Monoclinic HfTi2SiO8 from first principles

The starting structure is that of TiO2 (P4_2/mnm), with 1/4 of the Ti replaced by Hf and 1/4 of the Ti replaced by Si in one ordered arrangement.

VASP relaxed the cell in PBEsol, with PBE PAW potentials (O, Si, Ti_sv, Hf_pv), a 520 eV cutoff, Gaussian smearing of 0.02 eV. That geometry also served for LAK (VASP). A copy was also relaxed with the machine-learned potential SevenNet-l3i5.

Computing times, on virtual CPUs of a shared server
Method | k-points | One run
PBEsol (VASP) | 5×8×3 | 4 min on 1 CPU
LAK (VASP) | 5×8×3 | 8.3 min on 1 CPU
SevenNet-l3i5 | n/a | 1.4 s on 1 CPU
One run is the wall time to compute the 12-atom cell from scratch, at fixed geometry with those k-points, plus any analysis of its bands, orbitals and charges, which differs between methods.

The crystal is monoclinic (P2/m). Its primitive cell in POSCAR format:
HfTi2SiO8
1.0
4.5169 0 0.0297
0 2.9625 0
0.0594 0 9.1536
O Si Ti Hf
8 1 2 1
Direct
0.682 0.5 0.0888
0.7817 0 0.8659
0.2183 0 0.1341
0.318 0.5 0.9112
0.7168 0.5 0.6044
0.8097 0 0.3275
0.1903 0 0.6725
0.2832 0.5 0.3956
0.5 0 0
0.0012 0.5 0.7689
0.9988 0.5 0.2311
0.5 0 0.5

Hf has 6 O at 2.02 to 2.10 Å; Ti has 6 O at 1.92 to 1.99 Å; Si has 6 O at 1.76 to 1.88 Å.

Property | Method and value
Band gap (eV) | PBEsol gives 1.64, LAK gives 2.26
Formation energy (eV/atom) | PBEsol gives −3.111, SevenNet-l3i5 gives −2.975
Volume per atom (Å³) | PBEsol gives 10.21, SevenNet-l3i5 gives 10.50
Bulk modulus (GPa) | SevenNet-l3i5 gives 224
Harmonic-mean electron mass (m_e) | PBEsol gives 1.059
Harmonic-mean hole mass (m_e) | PBEsol gives 1.81

In PBEsol the gap is direct; the valence edge is mainly O p; the conduction edge is mainly Ti d.

At 0 K, SevenNet-l3i5 finds no imaginary vibration in a supercell of 48 atoms.